Relaxed structures: Co3Pt5

Films of Co3Pt5 with (110) faces were cut to different thicknesses. Each has the bulk's composition, and bare surfaces. Indices refer to the conventional cell of the ordered crystal (P4/mmm). On the cubic axes of the simpler crystal in which Co and Pt aren't told apart, (110) is of the type {100}. The in-plane lattice was held at the bulk's, and all atoms relaxed.

The (110) surface of Co3Pt5 (P4/mmm), 3.8 Å film, spin-polarized, relaxed in PBEsol:
16
Lattice="14.8987 0 0 0 3.8068 0 0 0 14.9035" pbc="T T F"
Pt 1.784 0 6.507
Pt 13.115 0 6.507
Pt 3.791 1.903 6.506
Pt 7.449 1.903 6.543
Pt 11.108 1.903 6.506
Co 5.591 0 6.687
Co 9.307 0 6.687
Co 0 1.903 6.66
Co 0 0 8.244
Co 5.591 1.903 8.216
Co 9.307 1.903 8.216
Pt 3.791 0 8.398
Pt 7.449 0 8.361
Pt 11.108 0 8.398
Pt 1.784 1.903 8.397
Pt 13.115 1.903 8.397

The (110) surface of Co3Pt5 (P4/mmm), 5.7 Å film, spin-polarized, relaxed in PBEsol:
24
Lattice="14.8987 0 0 0 3.8068 0 0 0 16.8071" pbc="T T F"
Pt 1.778 0 6.517
Pt 13.121 0 6.517
Pt 3.845 1.903 6.514
Pt 11.053 1.903 6.514
Co 5.619 0 6.621
Co 9.279 0 6.621
Co 0 1.903 6.619
Pt 7.449 1.903 6.56
Co 0 0 8.404
Pt 3.85 0 8.404
Pt 7.449 0 8.404
Pt 11.049 0 8.404
Pt 1.776 1.903 8.404
Co 5.614 1.903 8.404
Co 9.284 1.903 8.404
Pt 13.123 1.903 8.404
Co 5.619 0 10.186
Co 9.279 0 10.186
Co 0 1.903 10.188
Pt 7.449 1.903 10.247
Pt 1.778 0 10.29
Pt 13.121 0 10.29
Pt 3.845 1.903 10.293
Pt 11.053 1.903 10.293

The (110) surface of Co3Pt5 (P4/mmm), 7.6 Å film, spin-polarized, relaxed in PBEsol:
32
Lattice="14.8987 0 0 0 3.8068 0 0 0 18.7106" pbc="T T F"
Pt 1.799 0 6.515
Pt 13.1 0 6.515
Pt 3.832 1.903 6.519
Pt 11.067 1.903 6.519
Co 5.626 0 6.641
Co 9.273 0 6.641
Co 0 1.903 6.617
Pt 7.449 1.903 6.567
Co 0 0 8.317
Co 5.618 1.903 8.328
Co 9.28 1.903 8.328
Pt 3.863 0 8.411
Pt 7.449 0 8.424
Pt 11.035 0 8.411
Pt 1.757 1.903 8.406
Pt 13.142 1.903 8.406
Pt 1.757 0 10.304
Pt 13.142 0 10.304
Pt 3.863 1.903 10.299
Pt 7.449 1.903 10.287
Pt 11.035 1.903 10.299
Co 5.618 0 10.382
Co 9.28 0 10.382
Co 0 1.903 10.394
Co 0 0 12.094
Pt 7.449 0 12.143
Co 5.626 1.903 12.07
Co 9.273 1.903 12.07
Pt 3.832 0 12.191
Pt 11.067 0 12.191
Pt 1.799 1.903 12.196
Pt 13.1 1.903 12.196

The (110) surface of Co3Pt5 (P4/mmm), 9.5 Å film, spin-polarized, relaxed in PBEsol:
40
Lattice="14.8987 0 0 0 3.8068 0 0 0 20.6141" pbc="T T F"
Pt 1.788 0 6.514
Pt 13.111 0 6.514
Pt 3.857 1.903 6.515
Pt 11.042 1.903 6.515
Co 5.632 0 6.639
Co 9.267 0 6.639
Co 0 1.903 6.63
Pt 7.449 1.903 6.576
Co 0 0 8.341
Pt 3.853 0 8.41
Pt 7.449 0 8.44
Pt 11.046 0 8.41
Pt 1.779 1.903 8.409
Co 5.62 1.903 8.361
Co 9.279 1.903 8.361
Pt 13.12 1.903 8.409
Pt 1.744 0 10.307
Co 5.62 0 10.307
Co 9.279 0 10.307
Pt 13.155 0 10.307
Co 0 1.903 10.307
Pt 3.885 1.903 10.307
Pt 7.449 1.903 10.307
Pt 11.013 1.903 10.307
Pt 3.853 0 12.204
Pt 7.449 0 12.174
Pt 11.046 0 12.204
Pt 1.779 1.903 12.205
Pt 13.12 1.903 12.205
Co 0 0 12.273
Co 5.62 1.903 12.253
Co 9.279 1.903 12.253
Co 5.632 0 13.976
Co 9.267 0 13.976
Co 0 1.903 13.984
Pt 7.449 1.903 14.038
Pt 1.788 0 14.1
Pt 13.111 0 14.1
Pt 3.857 1.903 14.099
Pt 11.042 1.903 14.099
